Relaxed structures: Ag

Films of Ag with (11-20) faces were cut to different thicknesses. Each has the bulk's composition, and bare surfaces. The in-plane lattice was held at the bulk's, and all atoms relaxed.

The (11-20) surface of Ag (P63/mmc), 4.4 Å film, relaxed in PBE (VASP):
6
Lattice="4.7847 0 0 0 5.0905 0 0 0 15.937" pbc="T T F"
Ag 3.589 0.816 6.565
Ag 1.196 4.274 6.565
Ag 1.196 1.725 7.968
Ag 3.589 3.366 7.968
Ag 3.589 0.816 9.372
Ag 1.196 4.274 9.372

The (11-20) surface of Ag (P63/mmc), 5.9 Å film, relaxed in PBE (VASP):
8
Lattice="4.7847 0 0 0 5.0905 0 0 0 17.4055" pbc="T T F"
Ag 3.589 0.818 6.627
Ag 1.196 4.273 6.627
Ag 1.196 1.717 7.914
Ag 3.589 3.373 7.914
Ag 3.589 0.828 9.491
Ag 1.196 4.263 9.491
Ag 1.196 1.727 10.779
Ag 3.589 3.363 10.779

The (11-20) surface of Ag (P63/mmc), 7.3 Å film, relaxed in PBE (VASP):
10
Lattice="4.7847 0 0 0 5.0905 0 0 0 18.874" pbc="T T F"
Ag 3.589 0.818 6.613
Ag 1.196 4.273 6.613
Ag 1.196 1.716 7.924
Ag 3.589 3.375 7.924
Ag 3.589 0.87 9.437
Ag 1.196 4.221 9.437
Ag 1.196 1.716 10.95
Ag 3.589 3.375 10.95
Ag 3.589 0.818 12.261
Ag 1.196 4.273 12.261

The (11-20) surface of Ag (P63/mmc), 8.8 Å film, relaxed in PBE (VASP):
12
Lattice="4.7847 0 0 0 5.0905 0 0 0 20.3425" pbc="T T F"
Ag 3.589 0.809 6.596
Ag 1.196 4.281 6.596
Ag 1.196 1.715 7.919
Ag 3.589 3.375 7.919
Ag 3.589 0.868 9.46
Ag 1.196 4.222 9.46
Ag 1.196 1.677 10.883
Ag 3.589 3.413 10.883
Ag 3.589 0.83 12.423
Ag 1.196 4.261 12.423
Ag 1.196 1.736 13.746
Ag 3.589 3.354 13.746
